Relaxed structures: Hf2NiSi3

One point defect at a time was put into Hf2NiSi3: Ni vacancy; Si-on-Ni antisite. The perfect cell has 36 atoms. Its lattice was held, and the atoms relaxed.

Hf2NiSi3 (Fmmm), relaxed in r2SCAN+rVV10:
{"group": "Fmmm", "cell": {"a": 7.221, "b": 7.654, "c": 13.26}, "sites": [["Hf", "8f", 0.25, 0.25, 0.25], ["Hf", "8g", 0.2404, 0, 0], ["Ni", "8i", 0, 0, 0.3341], ["Si", "8i", 0, 0, 0.1729], ["Si", "16m", 0, 0.2414, 0.4137]]}

A neutral Ni vacancy in Hf2NiSi3 (Fmmm), 36-atom cell, relaxed in r2SCAN:
{"group": "Fmm2", "cell": {"a": 7.665, "b": 21.748, "c": 13.276}, "sites": [["Hf", "8b", 0.25, 0.25, 0.4164], ["Hf", "8c", 0, 0.0791, 0.666], ["Hf", "8c", 0, 0.0856, 0.1661], ["Hf", "8c", 0, 0.2464, 0.1669], ["Hf", "16e", 0.2479, 0.0827, 0.9173], ["Ni", "4a", 0, 0, 0.0008], ["Ni", "8c", 0, 0.1665, 0.8327], ["Ni", "8c", 0, 0.1675, 0.5005], ["Si", "4a", 0, 0, 0.4731], ["Si", "4a", 0, 0, 0.8352], ["Si", "8c", 0, 0.165, 0.3396], ["Si", "8c", 0, 0.1659, 0.9944], ["Si", "8d", 0.2113, 0, 0.2626], ["Si", "8d", 0.2476, 0, 0.0824], ["Si", "16e", 0.2398, 0.1666, 0.5807], ["Si", "16e", 0.241, 0.1667, 0.7528]]}

A neutral Ni vacancy in Hf2NiSi3 (Fmmm), 36-atom cell, relaxed in PBEsol:
{"group": "Fmm2", "cell": {"a": 7.663, "b": 21.491, "c": 13.277}, "sites": [["Hf", "8b", 0.25, 0.25, 0.4163], ["Hf", "8c", 0, 0.0793, 0.666], ["Hf", "8c", 0, 0.0857, 0.1658], ["Hf", "8c", 0, 0.2467, 0.1669], ["Hf", "16e", 0.2474, 0.0829, 0.9175], ["Ni", "4a", 0, 0, 0.0008], ["Ni", "8c", 0, 0.1665, 0.8327], ["Ni", "8c", 0, 0.1675, 0.5005], ["Si", "4a", 0, 0, 0.4708], ["Si", "4a", 0, 0, 0.8346], ["Si", "8c", 0, 0.1651, 0.3396], ["Si", "8c", 0, 0.1663, 0.9944], ["Si", "8d", 0.2078, 0, 0.2636], ["Si", "8d", 0.2485, 0, 0.0826], ["Si", "16e", 0.2398, 0.1667, 0.5808], ["Si", "16e", 0.2412, 0.1666, 0.7528]]}

A neutral Ni vacancy in Hf2NiSi3 (Fmmm), 36-atom cell, relaxed in r2SCAN+rVV10:
{"group": "Fmm2", "cell": {"a": 7.654, "b": 21.663, "c": 13.26}, "sites": [["Hf", "8b", 0.25, 0.25, 0.4164], ["Hf", "8c", 0, 0.0791, 0.6661], ["Hf", "8c", 0, 0.0857, 0.1661], ["Hf", "8c", 0, 0.2465, 0.1668], ["Hf", "16e", 0.2479, 0.0827, 0.9173], ["Ni", "4a", 0, 0, 0.0008], ["Ni", "8c", 0, 0.1665, 0.8327], ["Ni", "8c", 0, 0.1675, 0.5005], ["Si", "4a", 0, 0, 0.4729], ["Si", "4a", 0, 0, 0.8352], ["Si", "8c", 0, 0.1651, 0.3396], ["Si", "8c", 0, 0.166, 0.9944], ["Si", "8d", 0.2109, 0, 0.2627], ["Si", "8d", 0.2477, 0, 0.0824], ["Si", "16e", 0.2398, 0.1666, 0.5807], ["Si", "16e", 0.241, 0.1667, 0.7528]]}

A neutral Si-on-Ni antisite in Hf2NiSi3 (Fmmm), 36-atom cell, relaxed in r2SCAN:
{"group": "Fmm2", "cell": {"a": 7.665, "b": 21.748, "c": 13.276}, "sites": [["Hf", "8b", 0.25, 0.25, 0.4171], ["Hf", "8c", 0, 0.0796, 0.6671], ["Hf", "8c", 0, 0.0845, 0.1712], ["Hf", "8c", 0, 0.2462, 0.1656], ["Hf", "16e", 0.2418, 0.0808, 0.4137], ["Ni", "4a", 0, 0, 0.0018], ["Ni", "8c", 0, 0.1651, 0.8326], ["Ni", "8c", 0, 0.1659, 0.5002], ["Si", "4a", 0, 0, 0.3334], ["Si", "4a", 0, 0, 0.5027], ["Si", "4a", 0, 0, 0.8431], ["Si", "8c", 0, 0.1649, 0.9939], ["Si", "8c", 0, 0.1691, 0.3392], ["Si", "8d", 0.2386, 0, 0.0793], ["Si", "8d", 0.2447, 0, 0.7491], ["Si", "16e", 0.2412, 0.1663, 0.5804], ["Si", "16e", 0.2416, 0.1671, 0.753]]}

A neutral Si-on-Ni antisite in Hf2NiSi3 (Fmmm), 36-atom cell, relaxed in PBEsol:
{"group": "Fmm2", "cell": {"a": 7.663, "b": 21.491, "c": 13.277}, "sites": [["Hf", "8b", 0.25, 0.25, 0.4176], ["Hf", "8c", 0, 0.0801, 0.6671], ["Hf", "8c", 0, 0.0845, 0.1714], ["Hf", "8c", 0, 0.2464, 0.1652], ["Hf", "16e", 0.2416, 0.0811, 0.4137], ["Ni", "4a", 0, 0, 0.0018], ["Ni", "8c", 0, 0.1652, 0.8325], ["Ni", "8c", 0, 0.1659, 0.5003], ["Si", "4a", 0, 0, 0.3334], ["Si", "4a", 0, 0, 0.5028], ["Si", "4a", 0, 0, 0.8432], ["Si", "8c", 0, 0.1645, 0.9938], ["Si", "8c", 0, 0.1694, 0.3393], ["Si", "8d", 0.2385, 0, 0.0792], ["Si", "8d", 0.2446, 0, 0.749], ["Si", "16e", 0.2413, 0.1663, 0.5804], ["Si", "16e", 0.2417, 0.1674, 0.7529]]}

A neutral Si-on-Ni antisite in Hf2NiSi3 (Fmmm), 36-atom cell, relaxed in r2SCAN+rVV10:
{"group": "Fmm2", "cell": {"a": 7.654, "b": 21.663, "c": 13.26}, "sites": [["Hf", "8b", 0.25, 0.25, 0.4172], ["Hf", "8c", 0, 0.0798, 0.6671], ["Hf", "8c", 0, 0.0845, 0.1712], ["Hf", "8c", 0, 0.2463, 0.1655], ["Hf", "16e", 0.2419, 0.0809, 0.4138], ["Ni", "4a", 0, 0, 0.0018], ["Ni", "8c", 0, 0.1651, 0.8326], ["Ni", "8c", 0, 0.1659, 0.5002], ["Si", "4a", 0, 0, 0.3334], ["Si", "4a", 0, 0, 0.5027], ["Si", "4a", 0, 0, 0.8431], ["Si", "8c", 0, 0.1648, 0.9939], ["Si", "8c", 0, 0.1692, 0.3392], ["Si", "8d", 0.2385, 0, 0.0793], ["Si", "8d", 0.2448, 0, 0.7491], ["Si", "16e", 0.2412, 0.1663, 0.5804], ["Si", "16e", 0.2416, 0.1672, 0.7529]]}
